Relaxed structures from a DFT study of H on O's site in HfZrO4 (Cmmm)

They can include metastable forms and reference structures, such as a clean host or a free molecule. Learned potentials proposed many of the starting structures, and made any amorphous part.

A periodic cell (HHf12O47Zr12, charge +1), relaxed in r2SCAN:
72
Lattice="6.855 -6.8707 0 -6.855 -6.8707 0 0 0 -9.7154" pbc="T T T"
O 0.038 -12.426 -8.122
Zr -0.002 -10.299 -8.101
O -3.453 -8.962 -8.112
O 3.423 -8.983 -8.097
O -0.016 -8.186 -8.096
Zr 3.389 -6.872 -8.086
O -0.016 -5.554 -8.096
O -3.452 -4.78 -8.111
O 3.423 -4.76 -8.097
Zr -0.002 -3.433 -8.1
O 0.038 -1.313 -8.123
Zr -3.317 -6.874 -8.022
O -1.353 -10.309 -6.486
O 1.34 -10.303 -6.478
Hf 3.418 -10.308 -6.477
Hf -6.843 -6.868 -6.487
O -4.756 -6.871 -6.503
Hf 0.035 -6.868 -6.47
O 2.095 -6.87 -6.46
O 4.787 -6.871 -6.501
O -1.353 -3.431 -6.486
O 1.34 -3.439 -6.478
Hf 3.419 -3.438 -6.476
O -2.071 -6.871 -6.45
O 0.019 -12.426 -4.86
Zr -0.01 -10.307 -4.86
O -3.436 -8.978 -4.86
O 3.431 -8.984 -4.86
O 0.004 -8.193 -4.861
Zr -3.489 -6.872 -4.858
Zr 3.486 -6.874 -4.86
O 0.003 -5.548 -4.86
O -3.435 -4.765 -4.86
O 3.431 -4.757 -4.86
Zr -0.01 -3.434 -4.859
O 0.018 -1.313 -4.86
O -2.071 -6.872 -3.271
Hf 0.036 -6.872 -3.251
O 2.095 -6.871 -3.26
O -1.353 -10.31 -3.234
O 1.34 -10.302 -3.242
Hf 3.419 -10.307 -3.24
Hf -6.842 -6.871 -3.231
O -4.757 -6.871 -3.216
O 4.787 -6.87 -3.219
O -1.353 -3.43 -3.234
O 1.341 -3.438 -3.242
Hf 3.419 -3.436 -3.241
Zr -3.315 -6.873 -1.696
O 0.039 -12.427 -1.597
Zr -0.001 -10.3 -1.62
O -3.452 -8.962 -1.608
O 3.423 -8.983 -1.623
O -0.016 -8.186 -1.624
Zr 3.39 -6.872 -1.634
O -0.016 -5.555 -1.626
O -3.452 -4.781 -1.609
O 3.423 -4.759 -1.623
Zr -0.001 -3.438 -1.62
O 0.037 -1.313 -1.597
O -1.352 -10.313 -0.003
O 1.342 -10.283 -0.002
Hf 3.419 -10.306 -0.001
H -4.768 -6.871 -0.002
O -2.117 -6.869 -0.002
Hf -0.003 -6.867 -0.002
O 2.067 -6.87 -0.003
O 4.752 -6.871 -0.002
Hf 6.737 -6.866 -0.002
O 1.342 -3.458 -0.002
O -1.352 -3.429 -0.003
Hf 3.42 -3.44 -0.001

A periodic cell (HHf12O47Zr12, charge -1), relaxed in r2SCAN:
72
Lattice="6.855 -6.8707 0 -6.855 -6.8707 0 0 0 -9.7154" pbc="T T T"
O -1.948 -6.871 -9.665
Zr -3.489 -6.871 -8.198
O 0.013 -12.415 -8.121
Zr 0.02 -10.29 -8.099
O -3.493 -8.994 -8.112
O 3.428 -8.981 -8.093
O 0.079 -8.203 -8.091
Zr 3.371 -6.871 -8.077
O 0.079 -5.538 -8.091
O 3.428 -4.76 -8.093
O -3.493 -4.748 -8.112
Zr 0.019 -3.452 -8.098
O 0.013 -1.327 -8.121
Hf -3.434 -10.293 -6.481
O -1.35 -10.298 -6.501
O 1.34 -10.318 -6.459
Hf -6.819 -6.871 -6.488
O -2.04 -6.871 -6.512
Hf -0.02 -6.87 -6.481
O 4.782 -6.871 -6.491
Hf -3.434 -3.448 -6.483
O -1.351 -3.443 -6.501
O 1.34 -3.423 -6.46
O -4.809 -6.87 -6.378
O 2.092 -6.871 -6.449
O -0.043 -12.412 -4.859
Zr -0.027 -10.309 -4.859
O -3.394 -8.993 -4.861
O 3.434 -8.992 -4.857
O -0.002 -8.202 -4.861
Zr -3.379 -6.87 -4.875
Zr 3.483 -6.871 -4.857
O -0.002 -5.54 -4.861
O 3.434 -4.75 -4.857
O -3.394 -4.748 -4.861
Zr -0.027 -3.433 -4.86
O -0.042 -1.329 -4.859
O 1.34 -10.321 -3.255
O -4.784 -6.871 -3.304
O 2.089 -6.871 -3.263
O 1.339 -3.419 -3.255
Hf -3.435 -10.293 -3.237
O -1.352 -10.302 -3.222
Hf -6.802 -6.87 -3.244
O -2.041 -6.87 -3.229
Hf -0.014 -6.871 -3.241
O 4.792 -6.871 -3.224
Hf -3.435 -3.448 -3.237
O -1.352 -3.439 -3.223
O 0.022 -12.421 -1.599
Zr 0.011 -10.296 -1.621
O -3.473 -8.987 -1.605
O 3.429 -8.984 -1.627
O 0.055 -8.206 -1.631
Zr 3.392 -6.871 -1.64
O 0.055 -5.535 -1.631
O -3.472 -4.754 -1.605
O 3.429 -4.757 -1.628
Zr 0.011 -3.446 -1.621
O 0.022 -1.321 -1.599
Zr -3.443 -6.87 -1.538
Hf -3.422 -10.305 -0.002
O -1.341 -10.295 0
O 1.348 -10.294 -0.007
H -4.891 -6.871 -0.028
Hf 0.005 -6.87 -0.011
O 2.104 -6.87 -0.009
O 4.738 -6.87 0
Hf 6.728 -6.871 -0.003
Hf -3.422 -3.436 -0.002
O -1.342 -3.446 0.001
O 1.347 -3.448 -0.007

A periodic cell (HHf12O47Zr12, charge -1, atomic moments summing to 1.5 μB), relaxed in r2SCAN:
72
Lattice="6.855 -6.8707 0 -6.855 -6.8707 0 0 0 -9.7154" pbc="T T T"
H -4.844 -6.87 -9.71
O 2.096 -6.871 -9.708
O 0.021 -12.412 -8.118
Zr 0.011 -10.3 -8.098
O -3.485 -8.983 -8.115
O 3.428 -8.984 -8.093
O 0.038 -8.192 -8.093
Zr -3.452 -6.871 -8.123
Zr 3.402 -6.871 -8.086
O 0.038 -5.549 -8.093
O -3.485 -4.758 -8.115
O 3.428 -4.758 -8.093
Zr 0.011 -3.441 -8.099
O 0.02 -1.329 -8.118
O -1.359 -10.294 -6.494
O 1.342 -10.311 -6.461
Hf 3.417 -10.315 -6.478
Hf -6.803 -6.871 -6.49
O -2.055 -6.871 -6.51
Hf 0.005 -6.871 -6.479
O 2.103 -6.871 -6.457
O 4.793 -6.871 -6.506
O -1.359 -3.447 -6.494
O 1.341 -3.431 -6.461
Hf 3.417 -3.426 -6.478
O -4.775 -6.871 -6.394
O -0.043 -12.418 -4.863
Zr -0.029 -10.308 -4.86
O -3.397 -8.992 -4.858
O 3.44 -8.985 -4.861
O -0.007 -8.195 -4.859
Zr -3.369 -6.871 -4.854
Zr 3.503 -6.871 -4.861
O -0.007 -5.546 -4.859
O 3.44 -4.756 -4.861
O -3.397 -4.75 -4.858
Zr -0.029 -3.433 -4.86
O -0.043 -1.323 -4.863
O 1.341 -10.308 -3.26
O -4.786 -6.871 -3.328
O 2.102 -6.871 -3.272
O 1.341 -3.433 -3.259
O -1.359 -10.299 -3.225
Hf 3.417 -10.313 -3.241
Hf -6.813 -6.871 -3.24
O -2.051 -6.871 -3.199
Hf 0.002 -6.871 -3.242
O 4.787 -6.871 -3.209
O -1.359 -3.443 -3.225
Hf 3.417 -3.428 -3.242
O 0.027 -12.414 -1.606
Zr 0.012 -10.299 -1.619
O -3.488 -8.985 -1.606
O 3.422 -8.982 -1.625
O 0.044 -8.193 -1.626
Zr -3.462 -6.871 -1.594
Zr 3.384 -6.871 -1.633
O 0.044 -5.549 -1.626
O -3.488 -4.756 -1.606
O 3.422 -4.759 -1.625
Zr 0.012 -3.442 -1.619
O 0.027 -1.327 -1.606
O -1.35 -10.296 -0.004
O 1.349 -10.284 -0.001
Hf 3.429 -10.301 -0.001
O -2.023 -6.87 -0.007
Hf -0.016 -6.87 -0.002
O 4.773 -6.871 -0.005
Hf 6.795 -6.871 -0.006
O 1.349 -3.458 -0.001
O -1.35 -3.445 -0.004
Hf 3.428 -3.44 -0.001

A periodic cell (HHf12O47Zr12, charge -3), relaxed in r2SCAN:
72
Lattice="6.855 -6.8707 0 -6.855 -6.8707 0 0 0 -9.7154" pbc="T T T"
Hf -0.006 -6.875 -9.711
O 2.094 -6.865 -9.706
O -1.976 -6.833 -9.704
O 1.322 -3.392 -9.712
Hf -0.003 -0.017 -9.71
Zr -3.611 -6.9 -8.301
O -0.067 -12.397 -8.106
Zr -0.049 -10.3 -8.097
O 3.436 -8.98 -8.117
O 0.03 -8.198 -8.084
Zr 3.429 -6.828 -8.091
O 0.04 -5.545 -8.086
O 3.425 -4.727 -8.131
Zr -0.034 -3.449 -8.093
O -0.066 -1.352 -8.092
O -3.411 -4.734 -8.044
O -3.335 -8.971 -7.938
O 1.342 -10.308 -6.492
Hf -6.81 -6.868 -6.501
Hf -0.055 -6.869 -6.478
O 2.086 -6.87 -6.476
O 4.772 -6.865 -6.465
Hf 3.432 -3.48 -6.488
Hf -3.431 -3.438 -6.493
O -1.341 -3.436 -6.456
O 1.34 -3.431 -6.484
O -1.33 -10.339 -6.447
O -4.828 -6.862 -6.369
O -2.05 -6.857 -6.444
O -0.015 -12.415 -4.86
Zr 0.032 -10.315 -4.857
O -3.425 -9.019 -4.853
O 3.427 -8.976 -4.861
O 0.026 -8.206 -4.854
Zr -3.382 -6.896 -4.874
Zr 3.429 -6.892 -4.854
O 0.031 -5.535 -4.853
O 3.429 -4.799 -4.862
O -3.432 -4.736 -4.852
Zr 0.019 -3.426 -4.857
O -0.028 -1.328 -4.858
O -1.321 -10.375 -3.26
Hf -6.815 -6.865 -3.255
O -4.808 -6.862 -3.262
O -2.037 -6.86 -3.263
O 1.346 -10.302 -3.219
Hf 3.428 -10.295 -3.225
Hf -0.038 -6.869 -3.236
O 2.087 -6.87 -3.234
O 4.781 -6.864 -3.224
Hf 3.438 -3.494 -3.236
O -1.332 -3.4 -3.246
O 1.346 -3.438 -3.228
O -3.28 -8.983 -1.794
O -3.367 -4.728 -1.684
O 0.009 -12.423 -1.597
Zr -0.04 -10.302 -1.614
O 3.421 -8.975 -1.596
O 0.037 -8.204 -1.626
Zr 3.418 -6.828 -1.603
O 0.047 -5.538 -1.624
O 3.408 -4.729 -1.583
Zr -0.019 -3.447 -1.619
O 0.027 -1.323 -1.608
Zr -3.498 -6.902 -1.48
O 1.322 -10.34 0.001
O -1.367 -10.213 -0.006
Hf -3.492 -9.983 -0.007
O 4.792 -6.876 -0.003
H -4.82 -6.298 -0.047
Hf -3.463 -3.537 -0.003
O -1.356 -3.477 -0.009

A periodic cell (HHf12O47Zr12, charge -3, atomic moments summing to 1.4 μB), relaxed in r2SCAN:
72
Lattice="6.855 -6.8707 0 -6.855 -6.8707 0 0 0 -9.7154" pbc="T T T"
Zr -3.564 -6.923 -8.244
O -0.032 -12.412 -8.104
Zr -0.044 -10.321 -8.101
O 3.432 -8.981 -8.109
O 0.019 -8.205 -8.09
Zr 3.446 -6.831 -8.111
O 0.038 -5.559 -8.094
O -3.414 -4.737 -8.069
O 3.415 -4.738 -8.136
Zr -0.022 -3.452 -8.096
O -0.009 -1.358 -8.09
O -3.314 -8.992 -7.923
O 1.347 -10.308 -6.49
Hf -6.816 -6.876 -6.489
O -2.058 -6.867 -6.47
Hf -0.045 -6.879 -6.487
O 2.091 -6.88 -6.487
O 4.778 -6.874 -6.481
Hf -3.43 -3.457 -6.494
O 1.345 -3.456 -6.477
Hf 3.435 -3.508 -6.482
O -1.343 -3.442 -6.463
O -1.33 -10.366 -6.447
O -4.806 -6.878 -6.411
O -0.01 -12.429 -4.862
Zr 0.029 -10.323 -4.859
O -3.421 -9.033 -4.86
O 3.428 -8.995 -4.859
O 0.013 -8.211 -4.859
Zr -3.376 -6.916 -4.861
Zr 3.423 -6.913 -4.859
O 0.018 -5.552 -4.859
O -3.429 -4.757 -4.86
O 3.433 -4.818 -4.859
Zr 0.013 -3.441 -4.86
O -0.032 -1.336 -4.862
O -1.331 -10.367 -3.273
O -4.811 -6.877 -3.312
O -1.344 -3.441 -3.256
O 1.346 -10.311 -3.23
Hf -6.818 -6.876 -3.236
O -2.06 -6.868 -3.247
Hf -0.048 -6.879 -3.234
O 2.09 -6.879 -3.234
O 4.776 -6.873 -3.239
Hf -3.431 -3.457 -3.226
O 1.344 -3.453 -3.241
Hf 3.435 -3.506 -3.238
O -3.313 -8.993 -1.794
O -3.415 -4.736 -1.65
O -0.031 -12.413 -1.617
Zr -0.046 -10.319 -1.616
O 3.431 -8.981 -1.611
O 0.021 -8.206 -1.629
Zr 3.444 -6.83 -1.609
O 0.038 -5.558 -1.625
O 3.414 -4.739 -1.584
Zr -0.025 -3.453 -1.622
O -0.011 -1.358 -1.63
Zr -3.568 -6.922 -1.479
O 1.324 -10.333 -0.002
O -1.371 -10.22 -0.001
Hf -3.492 -9.994 -0.002
Hf -6.768 -6.901 -0.002
Hf -0.012 -6.885 -0.003
O 2.106 -6.883 -0.001
O 4.825 -6.887 -0.002
O -2.005 -6.836 -0.003
H -4.816 -6.315 0
Hf -3.457 -3.489 -0.002
O -1.356 -3.478 -0.001
O 1.327 -3.407 -0.002

A periodic cell (HHf12O47Zr12, charge -2, atomic moments summing to 0.8 μB), relaxed in r2SCAN:
72
Lattice="6.855 -6.8707 0 -6.855 -6.8707 0 0 0 -9.7154" pbc="T T T"
O -1.356 -10.225 -9.714
O 4.767 -6.874 -9.714
O -1.98 -6.827 -9.713
O -1.341 -3.444 -9.714
Zr -3.533 -6.915 -8.258
O -0.01 -12.417 -8.112
Zr -0.031 -10.296 -8.098
O 3.428 -8.968 -8.106
O 0.026 -8.196 -8.085
Zr 3.389 -6.82 -8.084
O 0.045 -5.537 -8.09
O -3.401 -4.73 -8.069
O 3.412 -4.73 -8.134
Zr -0.008 -3.445 -8.095
O 0.03 -1.317 -8.108
O -3.295 -8.98 -7.922
O -1.318 -10.367 -6.454
O 1.35 -10.3 -6.491
Hf -6.826 -6.862 -6.472
O -2.067 -6.855 -6.466
Hf -0.06 -6.865 -6.477
O 2.076 -6.867 -6.465
O 4.775 -6.865 -6.491
Hf 3.442 -3.497 -6.48
Hf -3.423 -3.447 -6.494
O -1.331 -3.413 -6.473
O 1.348 -3.437 -6.479
O -4.808 -6.863 -6.448
O -0.002 -12.417 -4.857
Zr 0.035 -10.306 -4.857
O -3.425 -9.018 -4.856
O 3.436 -8.986 -4.857
O 0.004 -8.2 -4.857
Zr -3.403 -6.904 -4.86
Zr 3.435 -6.904 -4.857
O 0.007 -5.534 -4.857
O 3.443 -4.807 -4.857
O -3.431 -4.748 -4.857
Zr 0.019 -3.429 -4.857
O -0.026 -1.322 -4.856
O -1.318 -10.366 -3.26
O -4.809 -6.865 -3.262
O 1.35 -10.304 -3.222
Hf -6.825 -6.862 -3.242
O -2.068 -6.856 -3.247
Hf -0.061 -6.864 -3.238
O 2.076 -6.867 -3.249
O 4.774 -6.864 -3.224
Hf 3.442 -3.496 -3.236
Hf -3.423 -3.446 -3.222
O -1.331 -3.414 -3.242
O 1.347 -3.435 -3.234
O -3.29 -8.982 -1.791
O -0.011 -12.417 -1.602
Zr -0.032 -10.295 -1.617
O 3.428 -8.967 -1.608
O 0.026 -8.196 -1.629
Zr 3.39 -6.82 -1.63
O 0.042 -5.538 -1.622
O -3.398 -4.729 -1.645
O 3.411 -4.731 -1.581
Zr -0.01 -3.444 -1.62
O 0.024 -1.318 -1.607
Zr -3.528 -6.914 -1.463
O 1.33 -10.326 0
Hf -3.476 -9.987 0
Hf 0.003 -6.872 0
O 2.09 -6.871 0.001
Hf 6.766 -6.877 0
H -4.892 -6.413 -0.001
Hf -3.451 -3.481 0
O 1.337 -3.383 0

A periodic cell (HHf12O47Zr12, atomic moments summing to 0.8 μB), relaxed in r2SCAN:
72
Lattice="6.855 -6.8707 0 -6.855 -6.8707 0 0 0 -9.7154" pbc="T T T"
O -2.005 -6.871 -9.71
O 0.039 -12.424 -8.121
Zr 0.016 -10.295 -8.098
O -3.482 -8.98 -8.117
O 3.425 -8.982 -8.093
O 0.045 -8.197 -8.092
Zr -3.442 -6.871 -8.134
Zr 3.372 -6.871 -8.077
O 0.045 -5.544 -8.092
O -3.482 -4.761 -8.117
O 3.425 -4.759 -8.093
Zr 0.016 -3.446 -8.098
O 0.039 -1.317 -8.12
O -1.353 -10.302 -6.499
O 1.341 -10.313 -6.463
Hf -6.824 -6.871 -6.48
O -2.064 -6.871 -6.513
Hf -0.005 -6.871 -6.477
O 4.788 -6.871 -6.505
Hf -3.435 -3.442 -6.478
O -1.352 -3.439 -6.499
O 1.341 -3.429 -6.463
Hf 3.42 -3.428 -6.478
O -4.779 -6.87 -6.43
O 2.091 -6.871 -6.448
O -0.026 -12.417 -4.859
Zr -0.026 -10.306 -4.861
O -3.401 -8.986 -4.86
O 3.437 -8.987 -4.859
O -0.012 -8.197 -4.86
Zr -3.404 -6.871 -4.866
Zr 3.494 -6.871 -4.861
O -0.012 -5.544 -4.86
O -3.401 -4.756 -4.86
O 3.437 -4.754 -4.859
Zr -0.026 -3.435 -4.86
O -0.026 -1.324 -4.859
O 1.34 -10.313 -3.254
O -4.771 -6.871 -3.279
O 2.093 -6.871 -3.268
O 1.34 -3.428 -3.254
O -1.353 -10.303 -3.222
Hf 3.419 -10.312 -3.242
Hf -6.818 -6.871 -3.242
O -2.062 -6.871 -3.211
Hf 0.002 -6.871 -3.246
O 4.79 -6.871 -3.216
O -1.353 -3.438 -3.222
Hf 3.418 -3.429 -3.242
O 0.036 -12.425 -1.598
Zr 0.011 -10.298 -1.622
O -3.474 -8.978 -1.602
O 3.426 -8.983 -1.626
O 0.037 -8.196 -1.628
Zr -3.427 -6.871 -1.593
Zr 3.383 -6.87 -1.641
O 0.036 -5.545 -1.628
O -3.474 -4.764 -1.602
O 3.426 -4.758 -1.626
Zr 0.011 -3.443 -1.621
O 0.036 -1.317 -1.598
O -1.344 -10.305 0
O 1.348 -10.285 -0.005
Hf 3.43 -10.299 -0.002
H -4.854 -6.87 -0.004
Hf -0.002 -6.87 -0.004
O 2.093 -6.871 -0.004
O 4.752 -6.871 0
Hf 6.736 -6.871 -0.001
O 1.348 -3.456 -0.005
O -1.344 -3.436 0
Hf 3.43 -3.442 -0.001

A periodic cell (HHf12O47Zr12, charge +1), relaxed in r2SCAN:
72
Lattice="6.855 -6.8707 0 -6.855 -6.8707 0 0 0 -9.7154" pbc="T T T"
O -1.335 -10.346 -9.692
O 1.34 -10.344 -9.693
O 4.796 -6.851 -9.708
O -4.791 -6.849 -9.708
H 0.002 -12.437 -8.101
Zr 0.003 -10.171 -8.099
O -3.415 -8.978 -8.099
O 3.419 -8.979 -8.098
O 0.003 -8.165 -8.098
Zr -3.427 -6.867 -8.097
Zr 3.428 -6.865 -8.097
O 0.002 -5.53 -8.099
O -3.402 -4.756 -8.099
O 3.409 -4.757 -8.099
Zr 0.004 -3.425 -8.099
O 0.003 -1.276 -8.099
O -1.334 -10.343 -6.503
O 1.34 -10.348 -6.504
O -2.077 -6.862 -6.478
O 2.082 -6.861 -6.479
O -4.791 -6.849 -6.489
Hf 0.001 -6.829 -6.465
O 4.796 -6.849 -6.489
Hf -3.422 -3.438 -6.481
O -1.337 -3.42 -6.476
O 1.343 -3.421 -6.477
Hf 3.428 -3.438 -6.48
Hf 0.001 -0.097 -6.403
O 0.002 -12.436 -4.874
Zr 0.003 -10.32 -4.865
O -3.418 -8.979 -4.868
O 3.421 -8.978 -4.868
O 0.005 -8.206 -4.884
Zr -3.424 -6.864 -4.857
Zr 3.427 -6.866 -4.857
O -3.42 -4.755 -4.857
O 3.425 -4.754 -4.858
Zr 0.004 -3.475 -4.851
O 0.002 -5.561 -4.839
O 0.005 -1.335 -4.839
Hf 0.003 -13.702 -3.24
Hf -3.423 -10.296 -3.239
O -1.336 -10.319 -3.24
O 1.341 -10.319 -3.24
Hf 3.426 -10.296 -3.24
O -4.776 -6.866 -3.24
O -2.077 -6.882 -3.242
Hf 0.004 -6.931 -3.24
O 2.083 -6.88 -3.24
O 4.781 -6.866 -3.241
O -1.343 -3.434 -3.241
O 1.348 -3.435 -3.24
O 0.003 -12.436 -1.607
Zr 0.001 -10.319 -1.615
O -3.416 -8.978 -1.614
O 3.422 -8.978 -1.615
O 0.002 -8.207 -1.597
Zr -3.421 -6.866 -1.621
Zr 3.431 -6.865 -1.62
O 0.001 -5.562 -1.642
O -3.418 -4.755 -1.624
O 3.426 -4.754 -1.624
Zr 0.001 -3.475 -1.631
O 0.001 -1.336 -1.642
Hf 0.003 -0.097 -0.082
O -2.077 -6.863 -0.003
O 2.082 -6.861 -0.003
Hf 0.002 -6.83 -0.017
Hf -3.423 -3.438 0
O -1.338 -3.419 -0.005
O 1.343 -3.42 -0.006
Hf 3.427 -3.439 0

A periodic cell (HHf12O47Zr12, charge -1), relaxed in r2SCAN:
72
Lattice="6.855 -6.8707 0 -6.855 -6.8707 0 0 0 -9.7154" pbc="T T T"
Hf -3.437 -10.275 -9.713
O -1.343 -10.322 -9.696
O 1.335 -10.345 -9.705
O 2.07 -6.865 -9.701
Hf -6.802 -6.831 -9.669
O -2.098 -6.848 -9.672
H -0.477 -12.421 -8.096
Zr 0 -10.207 -8.096
O -3.481 -8.977 -8.097
O 3.417 -8.985 -8.097
O 0.005 -8.192 -8.096
Zr -3.743 -6.816 -8.098
Zr 3.47 -6.846 -8.096
O 0.007 -5.523 -8.096
O -3.467 -4.748 -8.097
O 3.437 -4.75 -8.095
Zr -0.007 -3.413 -8.096
O -0.071 -1.313 -8.096
Hf -3.436 -10.272 -6.481
O -1.345 -10.319 -6.497
O 1.333 -10.348 -6.49
Hf 3.428 -10.294 -6.474
O 2.07 -6.864 -6.493
Hf -6.804 -6.83 -6.522
O -2.098 -6.849 -6.519
Hf -0.044 -6.822 -6.472
O -1.353 -3.437 -6.476
O 1.338 -3.416 -6.473
O 4.766 -6.933 -6.437
O -4.794 -7.067 -6.272
O 0.001 -12.4 -4.877
Zr -0.01 -10.308 -4.858
O 3.391 -8.999 -4.853
O -0.001 -8.191 -4.875
Zr -3.348 -6.885 -4.87
Zr 3.43 -6.869 -4.871
O 0.001 -5.532 -4.851
O -3.42 -4.758 -4.865
O 3.408 -4.764 -4.875
Zr -0.005 -3.388 -4.856
O -0.019 -1.308 -4.866
O -3.348 -9.017 -4.835
O -1.336 -10.342 -3.239
O 1.334 -10.309 -3.238
Hf -6.814 -6.865 -3.239
O -4.752 -6.857 -3.239
O -2.025 -6.898 -3.24
Hf 0.029 -6.872 -3.24
O 2.083 -6.886 -3.238
O 4.78 -6.852 -3.239
Hf -3.439 -3.453 -3.24
Hf 3.43 -3.463 -3.239
O -1.355 -3.42 -3.24
O 1.346 -3.415 -3.238
O 0.002 -12.401 -1.599
Zr -0.011 -10.309 -1.62
O -3.351 -9.019 -1.642
O 3.392 -8.999 -1.625
O -0.003 -8.191 -1.602
Zr -3.347 -6.883 -1.609
Zr 3.432 -6.875 -1.606
O -0.001 -5.532 -1.626
O -3.418 -4.758 -1.613
O 3.414 -4.765 -1.602
Zr -0.009 -3.39 -1.621
O -0.023 -1.306 -1.612
O -4.795 -7.07 -0.208
Hf 3.427 -10.296 -0.002
O 4.766 -6.926 -0.039
Hf -0.043 -6.823 -0.005
O -1.353 -3.435 -0.001
O 1.338 -3.417 -0.006

A periodic cell (HHf12O47Zr12, charge -3), relaxed in r2SCAN:
72
Lattice="6.855 -6.8707 0 -6.855 -6.8707 0 0 0 -9.7154" pbc="T T T"
Hf -3.419 -10.199 -9.709
O -1.412 -10.093 -9.679
O 1.439 -10.05 -9.707
Hf -0.05 -6.957 -9.692
O -2.132 -6.859 -9.676
O 2.087 -6.876 -9.706
O -1.33 -3.422 -9.713
Hf 0.028 -13.462 -9.632
Zr 0.051 -10.583 -8.155
O -3.538 -8.933 -8.071
O 3.498 -8.942 -8.067
O 0.006 -8.217 -8.083
Zr -3.764 -6.761 -8.101
Zr 3.468 -6.813 -8.101
O 0.003 -5.544 -8.111
O -3.448 -4.708 -8.115
O 3.448 -4.719 -8.112
Zr 0.012 -3.406 -8.104
O -0.025 -1.285 -8.1
H -0.695 -12.505 -8.012
O -1.346 -10.381 -6.479
Hf -3.39 -10.255 -6.486
Hf 3.419 -10.27 -6.471
Hf -6.84 -6.88 -6.495
Hf -0.051 -6.922 -6.526
O 2.072 -6.855 -6.503
O -2.121 -6.837 -6.529
O -1.34 -3.455 -6.484
O 1.357 -3.449 -6.477
O 1.378 -10.385 -6.447
O 4.743 -6.927 -6.419
O -4.794 -7.026 -6.286
O -0.01 -12.44 -4.878
O -0.013 -8.218 -4.867
Zr -3.344 -6.866 -4.869
Zr 3.406 -6.852 -4.867
O -0.005 -5.577 -4.862
O 3.396 -4.752 -4.871
O -3.385 -4.75 -4.861
Zr 0.005 -3.491 -4.865
O -0.018 -1.38 -4.904
Zr -0.004 -10.347 -4.828
O -3.34 -8.996 -4.841
O 3.392 -8.981 -4.848
O -4.745 -6.88 -3.26
O 4.763 -6.873 -3.263
Hf -3.388 -10.316 -3.237
O -1.347 -10.347 -3.225
O 1.361 -10.33 -3.23
Hf 3.403 -10.309 -3.237
O -2.045 -6.868 -3.231
Hf 0.02 -6.905 -3.208
O 2.079 -6.864 -3.228
O -1.347 -3.46 -3.249
O 1.359 -3.447 -3.248
Hf 0.036 -0.114 -3.247
O -0.013 -12.453 -1.792
O -3.425 -8.973 -1.663
O 3.479 -8.958 -1.657
O -0.016 -8.208 -1.627
Zr -3.37 -6.85 -1.608
Zr 3.443 -6.84 -1.612
O -0.007 -5.56 -1.611
O -3.442 -4.729 -1.593
O 3.444 -4.736 -1.591
Zr 0.004 -3.406 -1.621
O -0.021 -1.35 -1.648
Zr 0.007 -10.451 -1.475
O -4.82 -6.969 -0.184
Hf 3.445 -10.21 -0.003
O 4.766 -6.867 -0.043
O 1.344 -3.419 -0.006

A periodic cell (HHf12O47Zr12, charge -2, atomic moments summing to 0.7 μB), relaxed in r2SCAN:
72
Lattice="6.855 -6.8707 0 -6.855 -6.8707 0 0 0 -9.7154" pbc="T T T"
O -1.344 -10.351 -9.699
Hf -3.406 -10.254 -9.705
O -2.116 -6.852 -9.666
Hf -0.05 -6.932 -9.664
O 2.07 -6.869 -9.697
O -1.34 -3.435 -9.71
H -0.67 -12.494 -8.208
Zr 0.04 -10.556 -8.06
O 3.461 -8.959 -8.104
O -3.509 -8.949 -8.101
O 0.009 -8.259 -8.086
Zr -3.75 -6.78 -8.097
Zr 3.458 -6.829 -8.096
O 0.005 -5.551 -8.089
O -3.45 -4.721 -8.085
O 3.439 -4.732 -8.088
Zr 0.01 -3.421 -8.092
O -0.032 -1.295 -8.1
Hf 0.036 -13.545 -6.596
Hf -3.421 -10.238 -6.48
O -1.376 -10.235 -6.471
Hf 3.439 -10.248 -6.467
O -2.12 -6.863 -6.521
Hf -0.049 -6.921 -6.505
O 2.079 -6.878 -6.487
O -1.336 -3.424 -6.483
O 1.345 -3.418 -6.474
O 1.398 -10.196 -6.435
O 4.768 -6.881 -6.443
O -4.81 -6.994 -6.295
Zr 0 -10.334 -4.889
Zr -3.364 -6.864 -4.871
Zr 3.438 -6.85 -4.872
O -0.005 -5.545 -4.87
O -3.419 -4.741 -4.869
O 3.422 -4.746 -4.874
Zr 0 -3.385 -4.864
O -0.019 -1.305 -4.874
O 0.002 -12.396 -4.792
O -3.394 -8.989 -4.822
O 3.454 -8.972 -4.829
O -0.018 -8.193 -4.842
Hf 0.035 -0.042 -3.263
O -1.34 -10.33 -3.235
O 1.349 -10.302 -3.231
O -4.75 -6.861 -3.23
O -2.04 -6.869 -3.242
Hf 0.021 -6.855 -3.249
O 2.079 -6.866 -3.247
O 4.771 -6.85 -3.231
Hf 3.444 -3.452 -3.236
Hf -3.437 -3.444 -3.236
O -1.344 -3.443 -3.235
O 1.352 -3.435 -3.236
O -0.008 -12.422 -1.608
Zr -0.006 -10.323 -1.612
O -3.351 -9.001 -1.64
O 3.405 -8.983 -1.631
O -0.013 -8.205 -1.614
Zr -3.349 -6.869 -1.611
Zr 3.413 -6.859 -1.614
O -0.004 -5.562 -1.596
O 3.404 -4.753 -1.6
O -3.397 -4.748 -1.61
Zr 0.003 -3.456 -1.614
O -0.017 -1.345 -1.618
O -4.794 -7.045 -0.194
O 4.747 -6.935 -0.054
O 1.368 -10.351 -0.014
Hf 3.428 -10.272 -0.001
Hf -6.834 -6.873 0
O 1.352 -3.427 -0.002
